Relaxed structures: Na2Cu2SeTe

In Na2Cu2SeTe, every Cu atom was replaced by Li, Ag or Au. Each began in the structure of Na2Cu2SeTe, and the atoms and the lattice relaxed within its symmetry.

Na2Ag2SeTe (P4mm), relaxed in LDA (VASP):
{"group": "P4mm", "cell": {"a": 4.281, "c": 7.192}, "sites": [["Ag", "2c", 0, 0.5, 0.4898], ["Na", "1a", 0, 0, 0.8451], ["Na", "1b", 0.5, 0.5, 0.1749], ["Se", "1a", 0, 0, 0.2527], ["Te", "1b", 0.5, 0.5, 0.7479]]}

Na2Au2SeTe (P4mm), unstable to distortion according to a learned potential, relaxed in LDA (VASP):
{"group": "P4mm", "cell": {"a": 4.28, "c": 7.152}, "sites": [["Au", "2c", 0, 0.5, 0.4927], ["Na", "1a", 0, 0, 0.8313], ["Na", "1b", 0.5, 0.5, 0.185], ["Se", "1a", 0, 0, 0.2448], ["Te", "1b", 0.5, 0.5, 0.7535]]}
